Relaxed structures: GeSe

The crystal structure of GeSe was changed from Pnma to rocksalt, wurtzite or NiAs type. The composition was held, and the atoms and the lattice relaxed within each structure's symmetry.

GeSe (Fm-3m), unstable to distortion according to a learned potential, relaxed in rVV10:
{"group": "Fm-3m", "cell": {"a": 5.737}, "sites": [["Ge", "4a", 0, 0, 0], ["Se", "4b", 0, 0, 0.5]]}

GeSe (P63mc), unstable to distortion according to a learned potential, relaxed in rVV10:
{"group": "P6_3mc", "cell": {"a": 4.803, "c": 5.961}, "sites": [["Ge", "2b", "1/3", "2/3", 0.9676], ["Se", "2b", "1/3", "2/3", 0.4084]]}

GeSe (P63/mmc), unstable to distortion according to a learned potential, relaxed in rVV10:
{"group": "P6_3/mmc", "cell": {"a": 3.988, "c": 7.02}, "sites": [["Ge", "2a", 0, 0, 0], ["Se", "2c", "1/3", "2/3", 0.25]]}
